Relaxed structures from a DFT study of interstitial P in As2Se3 (P21/c)

They can include metastable forms and reference structures, such as a clean host or a free molecule. Learned potentials proposed many of the starting structures, and made any amorphous part.

A periodic cell (As24PSe36, charge -1), relaxed in r2SCAN+rVV10:
61
Lattice="0 9.9959 0 0.1042 0 12.0943 12.9675 0 0.0064" pbc="T T T"
As 3.203 6.248 0.032
As 12.399 6.596 0.108
As 8.199 6.783 0.18
Se 0.045 8.752 1.012
Se 8.874 8.856 1.184
Se 1.442 5.292 1.377
Se 4.801 9.04 1.441
Se 1.896 1.772 1.453
Se 10.504 2.047 1.473
Se 6.283 2.173 1.477
Se 10.845 5.876 1.869
Se 6.734 6.038 1.975
P 3.434 7.314 2.026
As 1.621 8.616 2.808
As 10.417 8.016 2.88
As 6.429 8.205 3.043
As 0.54 2.912 3.143
As 4.81 3.116 3.18
As 9.128 3.092 3.197
Se 4.282 0.997 4.229
Se 8.527 0.983 4.219
Se 12.819 0.873 4.28
Se 0.528 7.096 4.384
Se 8.984 7.032 4.595
Se 4.823 7.254 4.649
Se 2.045 3.837 4.796
Se 10.738 3.869 4.828
Se 6.362 3.915 4.866
As 2.747 1.826 5.911
As 11.319 1.827 5.926
As 7.003 1.859 5.918
As 1.731 8.277 6.146
As 10.404 8.262 6.192
As 6.136 8.362 6.372
Se 2.376 6.205 7.155
Se 11.025 6.199 7.198
Se 6.769 6.272 7.301
Se 4.125 3.006 7.546
Se 8.412 3.047 7.538
Se 12.772 2.989 7.513
Se 0.162 9.099 7.823
Se 8.944 9.143 7.929
Se 4.483 9.096 8.016
As 3.845 6.957 8.928
As 12.514 7.022 8.931
As 8.364 7.026 8.979
As 2.754 1.817 9.212
As 11.387 1.912 9.213
As 7.012 1.982 9.233
Se 2.095 3.904 10.209
Se 6.365 4.085 10.234
Se 10.853 4.039 10.26
Se 2.38 7.934 10.611
Se 11.051 8.022 10.552
Se 6.853 7.949 10.662
Se 12.952 0.992 10.762
Se 4.322 1.099 10.922
Se 8.575 1.214 10.907
As 4.87 3.204 11.949
As 9.261 3.274 11.923
As 0.621 3.052 11.95

A periodic cell (As48PSe72, charge +1), relaxed in r2SCAN+rVV10:
121
Lattice="0.1042 9.9959 12.0943 -0.1042 9.9959 -12.0943 -12.9675 9.9959 -0.0064" pbc="T T T"
Se -2.533 12.044 -10.645
Se -6.539 16.034 -10.217
As -11.372 18.061 -9.24
As -3.878 13.066 -8.874
Se -4.522 10.946 -7.914
Se -0.18 10.851 -7.879
Se -12.71 17.028 -7.462
Se -4.244 16.996 -7.463
Se -8.474 17.136 -7.515
Se -2.275 13.789 -7.214
Se -6.635 13.902 -7.195
As -1.686 11.724 -6.157
As -6.023 11.817 -6.188
As -10.355 21.763 -6.166
As -2.741 8.261 -5.915
As -11.325 18.277 -5.869
As -7.048 18.346 -5.943
Se -2.108 6.209 -4.852
Se -2.128 16.192 -4.854
Se -10.627 16.241 -4.771
Se -6.572 16.262 -4.812
Se -8.936 13.001 -4.588
Se -4.613 13.032 -4.586
Se -0.286 12.958 -4.565
Se -8.969 23.046 -4.593
Se -4.257 9.131 -4.216
Se -12.881 19.089 -4.169
Se -4.272 19.097 -4.179
Se -8.515 19.191 -4.152
As -8.888 16.99 -3.264
As -4.914 7.024 -3.232
As -0.584 7.002 -3.162
As -4.853 16.975 -3.215
As -0.545 16.97 -3.196
As -10.351 11.965 -2.884
As -6.032 12.028 -2.862
As -6.026 22.059 -2.866
As -1.679 11.953 -2.824
As -10.346 22.056 -2.841
Se -2.259 4.103 -1.897
Se -10.965 14.064 -1.869
Se -2.273 14.082 -1.857
Se -10.998 24.16 -1.873
Se -6.633 14.134 -1.84
Se -2.033 8.016 -1.481
Se -6.292 8.055 -1.494
Se -6.187 18.003 -1.458
Se -1.949 17.95 -1.442
Se -10.485 17.999 -1.351
Se -0.136 1.167 -1.2
Se -8.755 11.188 -1.235
Se -4.473 11.225 -1.189
Se -0.086 11.205 -1.152
Se -4.482 21.265 -1.174
Se -8.711 21.359 -1.182
As -3.786 3.328 -0.155
As -8.124 23.482 -0.177
As -12.476 13.212 -0.146
As -8.16 13.222 -0.138
As -3.794 13.263 -0.133
As -12.449 23.27 -0.117
As -4.921 6.804 0.121
As -0.681 6.764 0.132
As -4.812 16.723 0.113
As -0.512 16.732 0.14
As -9.184 26.828 0.116
As -9.403 16.435 0.286
P -9.682 18.699 0.784
Se -7.603 19.42 1.093
Se -4.25 8.85 1.187
Se -8.59 8.91 1.169
Se -4.123 18.763 1.19
Se -12.897 28.79 1.207
Se -0.14 8.787 1.28
Se -11.07 11.988 1.456
Se -6.737 12.041 1.466
Se -2.406 12.023 1.463
Se -10.997 22.084 1.465
Se -6.616 22.53 1.463
Se -6.427 15.925 1.786
Se -2.186 5.889 1.853
Se -11.051 15.752 1.901
Se -1.998 15.842 1.871
Se -10.657 25.947 1.858
As -6.989 8.182 2.825
As -2.732 8.01 2.878
As -11.494 17.924 2.88
As -6.643 18.026 2.911
As -2.563 17.955 2.877
As -12.491 12.967 3.198
As -8.141 13.042 3.203
As -3.789 13.044 3.197
As -12.454 23.046 3.191
As -8.149 23.241 3.228
Se -8.695 21.041 4.101
Se -8.726 10.931 4.21
Se -4.419 10.938 4.189
Se -0.044 10.91 4.167
Se -8.36 17.205 4.449
Se -4.001 16.966 4.598
Se -12.824 16.98 4.679
Se -6.555 13.847 4.844
Se -10.917 13.794 4.854
Se -2.192 13.789 4.86
Se -10.924 23.852 4.889
As -1.57 11.724 5.899
As -5.908 11.809 5.92
As -10.198 21.784 5.865
As -2.69 8.243 6.172
As -11.366 18.27 6.184
As -7.01 18.362 6.154
Se -10.66 16.226 7.205
Se -6.392 16.283 7.176
Se -4.49 13.038 7.494
Se -0.177 12.956 7.496
Se -12.849 19.107 7.924
Se -8.547 19.153 7.862
As -9.091 17.019 8.872
As -1.595 11.964 9.228
Se -6.504 14.217 10.155
Se -10.502 18.028 10.604

A periodic cell (As48PSe72, charge +1), relaxed in r2SCAN+rVV10:
121
Lattice="0.1042 9.9959 12.0943 -0.1042 9.9959 -12.0943 -12.9675 9.9959 -0.0064" pbc="T T T"
Se -2.611 12.119 -10.504
Se -6.469 15.903 -10.207
As -11.408 18.026 -9.253
As -4.12 13.023 -8.82
Se -4.541 10.883 -7.87
Se -0.229 10.989 -7.909
Se -12.808 17.023 -7.519
Se -8.508 17.014 -7.523
Se -2.251 13.868 -7.182
Se -6.767 13.721 -7.15
As -6.249 11.568 -6.226
As -10.293 21.725 -6.171
As -1.573 11.753 -6.068
As -2.763 8.234 -5.889
As -11.41 18.249 -5.919
As -7.128 18.26 -5.927
P -1.654 16.644 -5.226
Se -3.08 14.98 -5.125
Se -10.761 16.202 -4.862
Se -6.528 16.206 -4.875
Se -2.088 6.188 -4.849
Se -4.82 12.579 -4.557
Se -8.957 12.918 -4.557
Se -8.914 22.953 -4.559
Se -0.125 12.927 -4.523
Se -4.297 9.034 -4.17
Se -12.915 19.098 -4.19
Se -8.617 19.113 -4.191
Se -4.285 19.09 -4.182
As -4.877 16.941 -3.273
As -4.863 6.911 -3.181
As -0.529 6.986 -3.177
As -9.191 16.99 -3.197
As -0.507 16.962 -3.213
As -10.404 11.951 -2.832
As -1.641 12.001 -2.82
As -10.304 21.934 -2.819
As -6.009 21.968 -2.83
As -6.163 11.766 -2.714
Se -6.651 13.98 -1.882
Se -10.964 14.088 -1.856
Se -2.304 4.13 -1.809
Se -2.242 14.109 -1.807
Se -10.9 24.064 -1.844
Se -6.271 7.951 -1.468
Se -1.934 7.996 -1.452
Se -6.195 17.914 -1.481
Se -10.574 17.998 -1.456
Se -1.964 17.955 -1.51
Se -4.404 11.154 -1.167
Se -0.194 1.219 -1.132
Se -8.89 11.178 -1.107
Se -0.12 11.195 -1.141
Se -8.728 21.185 -1.143
Se -4.448 21.225 -1.123
As -3.854 3.324 -0.11
As -8.15 13.242 -0.112
As -3.803 13.234 -0.142
As -12.471 13.271 -0.125
As -12.426 23.251 -0.115
As -8.109 23.256 -0.117
As -9.147 16.744 0.097
As -4.79 16.712 0.143
As -0.548 16.76 0.116
As -9.188 26.731 0.139
As -4.863 6.76 0.15
As -0.525 6.782 0.152
Se -8.426 18.783 1.137
Se -8.536 8.79 1.182
Se -4.247 8.839 1.156
Se -12.814 18.837 1.164
Se -4.189 18.786 1.176
Se -12.87 28.81 1.165
Se -11.054 12.035 1.473
Se -6.722 12.011 1.462
Se -2.408 12.042 1.483
Se -11.048 22.013 1.493
Se -6.708 22.041 1.515
Se -10.644 15.944 1.844
Se -6.326 15.875 1.845
Se -2.058 5.978 1.88
Se -2.035 15.912 1.857
Se -10.719 25.903 1.853
As -2.627 8.134 2.801
As -6.912 17.99 2.848
As -11.187 18.089 2.795
As -6.974 8.028 2.861
As -2.628 18.024 2.867
As -8.115 13.019 3.195
As -12.373 13.099 3.201
As -3.811 13.093 3.192
As -12.461 23.046 3.206
As -8.203 23.032 3.195
Se -8.827 20.892 4.133
Se -8.692 10.895 4.189
Se -0.104 10.942 4.214
Se -4.39 10.971 4.179
Se -12.605 17.092 4.524
Se -4.021 7.181 4.555
Se -8.357 16.988 4.554
Se -4.04 17.008 4.585
Se -10.813 13.803 4.888
Se -6.568 13.818 4.872
Se -2.241 13.872 4.86
Se -10.892 23.813 4.891
As -5.902 11.767 5.915
As -1.617 11.82 5.924
As -10.286 21.736 5.913
As -2.7 8.54 6.082
As -6.96 18.19 6.181
As -11.207 18.263 6.169
Se -6.329 16.137 7.234
Se -10.619 16.191 7.211
Se -4.512 12.992 7.531
Se -0.21 13.016 7.549
Se -12.732 19.097 7.906
Se -8.46 19.063 7.906
As -9.057 16.948 8.903
As -1.631 12.007 9.267
Se -6.505 14.095 10.246
Se -10.465 17.966 10.624

A periodic cell (As24PSe36, charge +1), relaxed in r2SCAN+rVV10:
61
Lattice="0 9.9959 0 0.1042 0 12.0943 12.9675 0 0.0064" pbc="T T T"
As 3.848 6.705 0.121
As 12.266 6.881 0.086
As 8.01 6.73 0.272
Se 4.477 8.75 1.214
Se 0.138 8.861 1.157
Se 1.928 2.039 1.48
Se 6.263 1.997 1.499
Se 10.595 2.053 1.513
Se 8.291 8.801 1.473
Se 2.231 5.854 1.72
Se 6.465 5.779 1.924
Se 10.864 6.028 1.882
As 1.735 7.982 2.725
As 5.97 7.901 2.938
As 10.183 8.133 2.861
As 4.844 2.985 3.219
As 9.16 3.005 3.242
As 0.551 3.074 3.213
Se 4.25 0.869 4.211
Se 12.918 0.957 4.207
Se 8.625 0.876 4.256
Se 0.371 6.951 4.461
Se 8.987 6.957 4.634
Se 4.557 6.832 4.686
Se 6.401 3.746 4.921
Se 2.135 3.812 4.891
Se 10.717 3.82 4.908
As 2.75 1.742 5.929
As 1.99 8.066 5.947
As 7.071 1.706 5.95
As 11.442 1.789 5.955
As 10.586 8.036 6.049
As 5.963 8.184 6.151
Se 11.266 6.104 7.215
Se 6.836 6.189 7.232
Se 2.235 6.12 7.329
Se 0.479 9.251 7.447
Se 4.181 2.913 7.547
Se 8.46 2.942 7.548
Se 12.855 3.029 7.539
Se 4.492 9.006 7.878
Se 9.192 8.923 8.059
As 12.699 7.362 8.705
As 3.911 6.904 8.909
As 8.247 6.806 9.047
As 2.744 1.941 9.264
As 7.085 1.943 9.29
As 11.362 2.179 9.278
P 11.161 9.109 9.33
Se 2.208 4.083 10.255
Se 6.456 4.059 10.252
Se 10.824 4.287 10.373
Se 6.789 7.909 10.629
Se 2.574 7.961 10.629
Se 12.905 1.28 10.913
Se 4.301 1.159 10.951
Se 8.681 1.242 10.97
Se 10.543 8.349 11.348
As 4.957 3.206 11.988
As 0.657 3.294 11.976
As 9.31 3.311 12.017

A periodic cell (As24PSe36, charge +3), relaxed in r2SCAN+rVV10:
61
Lattice="0 9.9959 0 0.1042 0 12.0943 12.9675 0 0.0064" pbc="T T T"
As 12.401 6.713 0.186
As 8.053 6.797 0.177
As 3.667 6.883 0.152
Se 8.733 8.826 1.229
Se 0.135 8.716 1.298
Se 4.404 8.99 1.251
Se 10.609 1.992 1.439
Se 6.319 2.197 1.422
Se 2.228 2.279 1.445
Se 2.301 5.747 1.788
Se 10.855 5.897 1.887
Se 6.463 6.025 1.887
P 2.681 0.33 2.501
As 10.267 8.013 2.912
As 1.598 7.718 2.969
As 6.049 8.08 3.022
As 4.928 3.21 3.136
As 0.436 3.085 3.203
As 9.288 3.095 3.155
Se 0.042 0.858 4.095
Se 4.301 1.003 4.138
Se 8.675 0.973 4.125
Se 8.834 6.986 4.605
Se 4.601 7.066 4.649
Se 11.044 3.785 4.738
Se 0.147 6.889 4.697
Se 6.42 3.805 4.908
Se 2 3.893 4.867
As 11.452 1.678 5.828
As 7.216 1.75 5.884
As 2.55 1.851 5.939
As 1.613 8.181 6.223
As 10.256 8.186 6.222
As 5.983 8.293 6.287
Se 10.846 6.124 7.292
Se 2.364 6.172 7.271
Se 6.573 6.214 7.294
Se 12.872 2.814 7.478
Se 4.085 2.92 7.467
Se 8.618 2.979 7.471
Se 0.1 8.989 7.939
Se 8.775 9.079 7.938
Se 4.422 9.128 7.958
As 12.467 6.869 8.931
As 3.874 7.004 8.961
As 8.16 6.984 8.958
As 11.46 1.71 9.172
As 2.747 1.875 9.241
As 7.183 1.988 9.19
Se 2.032 4.041 10.09
Se 6.65 4.138 10.148
Se 11.121 3.92 10.248
Se 2.37 8.014 10.638
Se 11.109 7.909 10.676
Se 6.773 8.031 10.685
Se 12.999 1.04 10.927
Se 8.729 1.173 10.875
Se 4.435 1.293 10.866
As 0.33 3.312 11.63
As 5.065 3.395 11.826
As 9.365 3.216 11.919

A periodic cell (As24PSe36, charge +3), relaxed in r2SCAN+rVV10:
61
Lattice="0 9.9959 0 0.1042 0 12.0943 12.9675 0 0.0064" pbc="T T T"
As 12.592 6.872 0.087
As 3.674 6.654 0.232
As 7.924 6.717 0.158
Se 8.698 8.781 1.131
Se 0.129 8.901 1.184
Se 2.135 1.855 1.321
Se 4.131 8.759 1.279
Se 6.407 1.952 1.417
Se 10.639 2.073 1.403
Se 2.084 5.847 1.939
Se 6.465 5.946 1.92
Se 10.818 6 1.904
As 1.664 8.057 2.857
As 5.854 8.074 2.88
As 10.192 8.21 2.91
As 0.719 2.755 3.047
As 9.143 3.067 3.001
As 4.967 2.981 3.106
P 12.419 5.302 3.523
Se 12.914 0.811 4.245
Se 4.366 0.882 4.153
Se 8.751 1.018 4.151
Se 4.535 6.975 4.608
Se 8.815 7.2 4.641
Se 12.898 7.248 4.612
Se 2.187 3.74 4.717
Se 6.494 3.818 4.792
Se 10.741 4.021 4.81
As 2.845 1.739 5.857
As 7.161 1.794 5.863
As 11.559 1.927 5.897
As 5.899 8.186 6.214
As 10.19 8.404 6.307
As 1.997 8.347 6.489
Se 2.237 6.073 7.214
Se 6.533 6.147 7.267
Se 10.855 6.312 7.266
Se 4.259 2.936 7.446
Se 8.555 3.025 7.443
Se 12.977 3.07 7.478
Se 4.139 8.909 7.886
Se 0.279 9.094 8.006
Se 8.61 9.114 8.001
As 12.531 6.94 8.886
As 3.78 6.7 8.977
As 8.081 6.958 8.952
As 2.892 1.895 9.18
As 7.209 1.954 9.183
As 11.502 2.046 9.176
Se 2.319 4.005 10.198
Se 6.591 4.054 10.194
Se 10.967 4.16 10.196
Se 2.375 7.817 10.674
Se 6.635 7.943 10.664
Se 11.176 7.968 10.658
Se 4.486 1.105 10.825
Se 8.83 1.213 10.824
Se 13.036 1.183 10.836
As 9.384 3.295 11.839
As 0.787 3.181 11.909
As 5.098 3.157 11.896

A periodic cell (As24PSe36, atomic moments summing to 0.6 μB), relaxed in r2SCAN+rVV10:
61
Lattice="0 9.9959 0 0.1042 0 12.0943 12.9675 0 0.0064" pbc="T T T"
As 3.721 6.752 0.044
As 8.124 6.858 0.016
As 12.387 6.795 0.064
Se 0.099 8.813 1.147
Se 4.353 8.792 1.113
Se 8.706 8.881 1.157
Se 1.976 1.95 1.493
Se 10.604 1.995 1.503
Se 6.297 2.082 1.52
Se 2.195 5.863 1.739
Se 6.646 5.911 1.7
Se 10.849 5.947 1.763
As 5.94 7.958 2.728
As 1.608 7.94 2.815
As 10.285 8.052 2.799
As 0.55 2.913 3.21
As 9.22 3.035 3.222
As 4.892 3.048 3.251
Se 8.592 0.945 4.244
Se 12.927 0.825 4.263
Se 4.381 0.923 4.288
Se 4.552 6.711 4.303
Se 0.149 6.879 4.445
Se 8.902 7.008 4.512
Se 2.102 3.74 4.86
Se 10.804 3.779 4.891
Se 6.483 3.864 4.876
As 11.406 1.719 5.953
As 2.839 1.76 5.982
As 7.102 1.825 5.969
As 5.811 7.916 5.977
As 1.581 8.07 6.118
As 10.301 8.235 6.112
Se 2.004 5.966 7.206
Se 6.676 6.063 7.226
Se 10.9 6.198 7.222
P 4.053 8.419 7.393
Se 12.822 2.928 7.55
Se 4.141 3.146 7.553
Se 8.562 3.058 7.559
Se 8.747 9.147 7.749
Se 0.153 9.068 7.828
Se 5.061 0.009 8.329
As 8.18 7.079 8.828
As 3.638 6.633 8.851
As 12.47 6.985 8.882
As 2.856 2.026 9.326
As 11.411 1.953 9.279
As 7.12 2.204 9.321
Se 2.122 4.109 10.334
Se 10.887 4.089 10.278
Se 6.575 4.303 10.365
Se 2.45 7.952 10.509
Se 6.767 8.076 10.55
Se 11.095 8.064 10.582
Se 12.991 1.146 10.922
Se 8.636 1.263 10.941
Se 4.421 1.394 11.059
As 0.642 3.176 12.015
As 9.354 3.277 12.004
As 5.038 3.442 12.083

A periodic cell (As24PSe36, charge +2, atomic moments summing to 0.6 μB), relaxed in r2SCAN+rVV10:
61
Lattice="0 9.9959 0 0.1042 0 12.0943 12.9675 0 0.0064" pbc="T T T"
As 8.124 6.742 0.146
As 12.455 6.812 0.138
As 3.835 6.72 0.2
Se 4.406 8.814 1.238
Se 8.738 8.801 1.198
Se 0.145 8.854 1.311
Se 6.254 1.98 1.478
Se 10.579 2.022 1.463
Se 1.924 2.095 1.468
Se 2.269 5.865 1.87
Se 6.598 5.87 1.85
Se 10.981 5.971 1.868
As 6.082 7.972 2.892
As 10.297 8.061 2.888
As 1.767 7.941 2.964
As 4.851 3.032 3.193
As 9.196 3.042 3.186
As 0.366 3.037 3.29
Se 4.233 0.918 4.185
Se 8.612 0.933 4.198
Se 12.889 0.87 4.239
Se 0.301 6.997 4.637
Se 4.637 6.998 4.583
Se 8.934 6.996 4.601
Se 2.026 3.821 4.843
Se 10.834 3.811 4.827
Se 6.409 3.819 4.862
As 11.366 1.745 5.939
As 2.702 1.758 5.872
As 7.081 1.772 5.899
As 1.725 8.226 6.231
As 10.321 8.223 6.215
As 6.036 8.256 6.162
Se 2.424 6.167 7.263
Se 6.548 6.19 7.294
Se 10.973 6.17 7.253
Se 4.123 2.984 7.472
Se 8.466 3.01 7.507
Se 12.767 2.995 7.527
Se 0.2 9.06 7.924
Se 4.515 9.129 7.865
Se 8.782 9.064 7.912
As 4.104 6.949 8.792
As 12.536 6.949 8.919
As 8.2 6.961 8.933
As 2.659 2.04 9.141
As 7.108 1.94 9.22
As 11.312 2.021 9.216
Se 2.159 4.107 10.247
Se 6.408 4.019 10.252
Se 10.792 4.125 10.257
Se 2.499 7.89 10.634
Se 11.143 8 10.638
Se 6.817 7.977 10.656
Se 4.314 1.115 10.764
Se 8.662 1.196 10.914
Se 12.928 1.189 10.883
As 0.586 3.262 11.921
As 4.937 3.155 11.978
As 9.276 3.253 11.969
P 2.308 9.961 12.061

A periodic cell (As24PSe36, charge +2, atomic moments summing to 0.5 μB), relaxed in r2SCAN+rVV10:
61
Lattice="0 9.9959 0 0.1042 0 12.0943 12.9675 0 0.0064" pbc="T T T"
As 3.838 6.666 0.129
As 8.171 6.715 0.139
As 12.58 6.694 0.2
Se 0.261 8.833 1.097
Se 4.462 8.776 1.107
Se 8.85 8.816 1.066
Se 6.199 1.97 1.445
Se 10.458 2.089 1.443
Se 1.789 2.099 1.455
Se 2.344 5.926 1.906
Se 6.638 5.925 1.863
Se 10.988 5.949 1.889
As 1.933 8.175 2.705
As 6.076 8.079 2.802
As 10.383 8.116 2.776
As 8.893 2.997 3.026
As 4.741 2.995 3.141
As 0.498 3.181 3.197
Se 8.463 0.923 4.146
Se 12.757 1.08 4.147
Se 4.173 0.884 4.167
Se 4.677 7.087 4.542
Se 8.939 7.121 4.507
Se 0.406 7.536 4.578
Se 6.274 3.787 4.841
Se 2.19 3.863 4.8
Se 10.225 3.757 5.082
P 12.085 5.279 5.265
As 6.907 1.73 5.886
As 11.295 1.71 5.947
As 2.684 1.795 5.884
As 10.349 8.305 6.119
As 6.093 8.259 6.18
As 1.961 8.414 6.257
Se 2.454 6.229 7.137
Se 6.724 6.155 7.151
Se 11.109 6.178 7.159
Se 8.296 2.871 7.544
Se 12.693 2.947 7.509
Se 4.085 2.953 7.534
Se 8.963 8.986 7.945
Se 0.334 9.161 7.941
Se 4.604 9.04 7.953
As 4.012 6.887 8.879
As 8.248 6.856 8.878
As 12.965 7.031 8.952
As 11.257 1.949 9.25
As 2.623 1.966 9.232
As 6.918 1.856 9.268
Se 6.363 4.007 10.201
Se 2.063 4.107 10.2
Se 10.709 4.094 10.184
Se 2.533 7.895 10.575
Se 6.879 7.898 10.59
Se 11.357 7.875 10.566
Se 4.138 1.178 10.942
Se 8.574 1.16 10.894
Se 12.811 1.207 10.94
As 0.512 3.289 11.902
As 9.156 3.27 11.87
As 4.883 3.223 11.953

A periodic cell (As24PSe36, charge -1), relaxed in r2SCAN+rVV10:
61
Lattice="0 9.9959 0 0.1042 0 12.0943 12.9675 0 0.0064" pbc="T T T"
As 8.053 6.662 0.13
As 3.781 6.8 0.091
As 12.261 6.632 0.255
Se 12.959 8.746 1.166
Se 4.469 8.793 1.212
Se 8.613 8.686 1.265
Se 6.239 1.973 1.457
Se 10.583 1.984 1.515
Se 1.889 2.059 1.46
Se 6.436 5.778 1.746
Se 2.237 5.912 1.765
Se 10.839 5.822 2.021
As 6.049 7.87 2.847
As 1.626 8.031 2.76
As 10.091 7.887 3.066
As 4.869 3.026 3.175
As 9.123 2.984 3.208
As 0.529 3.171 3.155
Se 8.578 0.842 4.213
Se 4.199 0.946 4.191
Se 12.98 1.051 4.19
Se 4.648 6.81 4.545
Se 8.722 6.769 4.594
Se 0.27 7.095 4.555
Se 2.124 3.994 4.782
Se 6.437 3.749 4.872
Se 10.621 3.81 4.913
As 7.047 1.673 5.908
As 11.444 1.787 5.907
As 2.732 1.95 5.867
As 2.022 8.077 5.932
As 6.076 8.053 6.115
As 10.512 8.471 6.469
Se 6.611 6.051 7.288
Se 10.848 6.236 7.256
Se 2.123 6.176 7.36
Se 1.004 9.705 7.413
Se 8.464 2.88 7.524
Se 4.203 3.037 7.512
Se 12.716 3.099 7.541
Se 4.508 9.007 7.782
Se 8.62 9.102 7.927
P 11.997 9.155 8.249
As 8.197 6.937 8.896
As 3.843 6.965 8.887
As 12.296 6.997 9.083
As 11.337 1.992 9.249
As 2.739 2.081 9.22
As 7.098 1.893 9.283
Se 6.516 4.028 10.255
Se 10.804 4.122 10.335
Se 2.151 4.166 10.281
Se 6.767 7.912 10.619
Se 2.489 8.046 10.603
Se 4.252 1.189 10.896
Se 8.705 1.151 10.939
Se 12.971 1.181 10.854
Se 10.827 7.79 10.873
As 0.581 3.237 11.929
As 4.96 3.217 11.952
As 9.29 3.218 12.01

A periodic cell (As24PSe36, charge +3), relaxed in HSE06:
61
Lattice="0 9.9959 0 0.1042 0 12.0943 12.9675 0 0.0064" pbc="T T T"
P 2.724 0.193 0.012
As 3.668 6.846 0.118
As 12.396 6.676 0.155
As 8.101 6.873 0.158
Se 8.859 8.879 1.198
Se 4.175 8.964 1.221
Se 12.957 8.72 1.273
Se 2.246 1.954 1.391
Se 10.52 2.03 1.46
Se 6.29 2.132 1.493
Se 2.254 5.904 1.834
Se 10.823 5.855 1.842
Se 6.494 6.185 1.868
As 10.363 7.985 2.844
As 1.576 7.926 2.916
As 4.884 3.111 3.233
As 9.254 3.061 3.204
As 6.687 8.027 3.329
As 0.14 2.883 3.406
Se 4.338 0.99 4.2
Se 8.656 1.028 4.28
Se 12.787 0.708 4.362
Se 8.772 6.988 4.526
Se 0.179 6.902 4.589
Se 4.9 7.169 4.664
Se 1.898 3.714 4.809
Se 11.129 3.719 4.755
Se 6.435 3.902 4.888
As 2.7 1.69 5.821
As 7.096 1.878 5.941
As 11.393 1.68 6.097
As 1.587 8.118 6.17
As 10.213 8.294 6.24
As 6.006 8.4 6.444
Se 2.288 6.072 7.155
Se 10.733 6.177 7.192
Se 6.676 6.302 7.329
Se 4.044 2.941 7.431
Se 8.531 3.087 7.511
Se 12.844 2.897 7.611
Se 13.002 8.948 7.847
Se 4.26 9.01 7.976
Se 8.839 9.122 8.009
As 12.402 6.836 8.826
As 3.81 6.822 8.85
As 8.231 7.013 9.011
As 2.664 1.959 9.113
As 7.202 2.026 9.219
As 11.405 1.966 9.347
Se 2.134 4 10.209
Se 6.449 4.077 10.237
Se 10.95 4.095 10.344
Se 2.268 7.712 10.508
Se 11.146 7.881 10.624
Se 4.469 1.212 10.717
Se 6.818 8.062 10.674
Se 8.686 1.28 10.935
Se 12.948 1.085 10.965
As 0.749 3.106 11.979
As 4.997 3.259 11.97
As 9.31 3.335 11.96

A periodic cell (As24PSe36, charge +2, net moment 1 μB), relaxed in HSE06:
61
Lattice="0 9.9959 0 0.1042 0 12.0943 12.9675 0 0.0064" pbc="T T T"
P 2.462 0.336 0.065
As 3.825 6.808 0.193
As 8.111 6.763 0.166
As 12.445 6.806 0.183
Se 8.746 8.786 1.238
Se 0.052 8.821 1.331
Se 4.449 8.851 1.288
Se 2.065 2.179 1.361
Se 10.544 2.048 1.465
Se 6.224 2.075 1.506
Se 2.275 5.942 1.849
Se 6.586 5.901 1.853
Se 10.926 5.929 1.868
As 1.683 7.993 2.928
As 6.086 7.964 2.932
As 10.305 8.009 2.904
As 4.844 3.083 3.244
As 9.246 3.075 3.206
As 0.147 3.029 3.429
Se 4.225 0.965 4.188
Se 8.677 0.993 4.221
Se 12.826 0.808 4.296
Se 0.28 7.006 4.627
Se 4.658 6.999 4.612
Se 8.943 6.983 4.626
Se 11.053 3.759 4.792
Se 1.901 3.793 4.87
Se 6.417 3.813 4.902
As 2.654 1.728 5.85
As 7.101 1.764 5.898
As 11.385 1.68 6.041
As 1.697 8.183 6.231
As 6.033 8.21 6.22
As 10.31 8.21 6.227
Se 2.351 6.141 7.257
Se 6.678 6.177 7.279
Se 10.976 6.187 7.277
Se 4.044 2.923 7.467
Se 8.473 2.959 7.528
Se 12.791 2.918 7.588
Se 0.184 9.039 7.922
Se 4.478 9.022 7.894
Se 8.806 9.046 7.932
As 3.966 6.897 8.871
As 12.543 6.95 8.938
As 8.229 6.953 8.948
As 2.597 1.992 9.13
As 7.163 1.88 9.245
As 11.333 1.964 9.297
Se 6.423 3.967 10.212
Se 2.104 4.076 10.176
Se 10.819 4.093 10.271
Se 2.541 7.887 10.587
Se 6.835 7.965 10.658
Se 11.162 7.971 10.66
Se 4.319 1.179 10.788
Se 8.694 1.197 10.953
Se 12.895 1.185 10.964
As 0.597 3.288 11.899
As 4.967 3.237 11.977
As 9.276 3.28 11.953

A periodic cell (As24PSe36, charge +1), relaxed in HSE06:
61
Lattice="0 9.9959 0 0.1042 0 12.0943 12.9675 0 0.0064" pbc="T T T"
As 3.879 6.784 0.091
As 12.503 6.694 0.192
As 7.993 6.815 0.159
Se 0.144 8.774 1.173
Se 4.415 8.841 1.179
Se 8.734 8.809 1.244
Se 1.993 1.946 1.498
Se 6.304 2.05 1.502
Se 10.578 2.039 1.509
Se 10.916 5.87 1.818
Se 2.4 5.95 1.818
Se 6.498 5.982 1.874
As 1.869 8.084 2.732
As 10.27 7.929 2.848
As 5.952 8.091 2.875
As 0.608 2.998 3.19
As 4.889 3.029 3.21
As 9.247 3.103 3.224
Se 4.326 0.922 4.213
Se 8.722 1.002 4.278
Se 12.892 0.952 4.256
Se 0.476 6.98 4.394
Se 8.78 6.838 4.476
Se 4.602 7.085 4.633
Se 10.907 3.963 4.736
Se 2.147 3.78 4.868
Se 6.438 3.79 4.89
P 10.686 6.899 5.722
As 2.799 1.746 5.914
As 7.093 1.749 5.914
As 11.441 1.972 5.923
As 1.632 8.129 6.108
As 6.016 8.256 6.24
As 10.459 9.058 6.489
Se 2.225 6.182 7.276
Se 6.663 6.21 7.289
Se 4.185 2.942 7.522
Se 8.467 2.895 7.553
Se 12.925 2.969 7.567
Se 10.395 5.734 7.627
Se 12.621 8.757 7.718
Se 4.451 9.052 7.9
Se 8.856 9.114 8.232
As 12.25 6.66 8.928
As 3.858 6.955 8.893
As 8.14 6.929 9.051
As 2.83 1.925 9.256
As 7.1 1.93 9.305
As 11.482 1.978 9.254
Se 2.22 4 10.284
Se 6.527 4.045 10.28
Se 10.923 4.045 10.348
Se 2.498 7.934 10.619
Se 11.138 7.836 10.701
Se 6.685 8.042 10.698
Se 13.007 1.135 10.906
Se 4.396 1.173 10.923
Se 8.709 1.212 10.955
As 0.711 3.144 11.984
As 5.005 3.217 11.979
As 9.316 3.248 12.001
